Crystal record: FePt4Pd4 (I4/mmm)

This crystal was built from FePt4Ni4 (I4/mmm) by replacing Ni by Pd.

Method
Structure relaxed by PBEsol in the program Quantum ESPRESSO. Also run on that structure: r2SCAN (VASP). Relaxed separately: the machine-learned potential PET-OMat-S.

Computing times, on virtual CPUs of a shared Intel Xeon server
Method | k-points | One run
PBEsol (Quantum ESPRESSO) | 10×10×10 | 5.9 min on 16 CPUs
r2SCAN (VASP) | 10×10×10 | not given
PET-OMat-S | n/a | under 1 s on 1 CPU
PBEsol+DMFT (w2dynamics) | 10×10×10 | not given
One run is the wall time to compute the 9-atom cell from scratch, at fixed geometry with those k-points, plus any analysis of its bands, orbitals and charges, which differs between methods. DMFT's k-points and times are for primitive cells, which can have fewer atoms, and one run covers its bands and all the iterations of its loop.

The density of states is a broadened average over interpolated bands, and can be 20% or more from the value at the Fermi level itself. The spins were started parallel, and another order may lie lower.

Structure
The crystal is tetragonal (I4/mmm). Its primitive cell in fractional coordinates:
a, b, c = 6.128, 6.128, 6.128 Å; α, β, γ = 95.64°, 95.64°, 143.46°
Fe 0 0 0
Pd 0.3371 0.3371 0.6741
Pd 0.6629 0.6629 0.3259
Pd 0.3371 0.6629 0
Pd 0.6629 0.3371 0
Pt 0 0.3298 0.3298
Pt 0 0.6702 0.6702
Pt 0.3298 0 0.3298
Pt 0.6702 0 0.6702

Properties
Formation energy (eV/atom): PBEsol gives −0.108, PET-OMat-S gives −0.116
Spin moment per atom (μB): PBEsol gives 0.58, r2SCAN gives 0.65
Volume per atom (Å³): PBEsol gives 14.46, PET-OMat-S gives 14.97
Bulk modulus (GPa): PET-OMat-S gives 160
Density of states at E_F (states/eV per atom): PBEsol gives 0.99, r2SCAN gives 0.82

It has no band gap in PBEsol, and the states at the Fermi level are mainly Pt d and Pd d. The force field EAM disagrees on the bulk modulus, giving 256 GPa. Dynamical mean-field theory (PBEsol+DMFT in w2dynamics; U = 6.6 eV and J = 0.82 eV on Fe d; U = 5.1 eV and J = 0.7 eV on Pd d) describes the paramagnet at 600 K. Such results depend on U and J. The paramagnet is a bad metal, in which d electrons of Fe scatter too strongly to form quasiparticles, so it has no mass enhancement. It has unscreened d moments of up to 3.0 μB.

Stability
At 0 K, PET-OMat-S finds no imaginary vibration in a supercell of 72 atoms.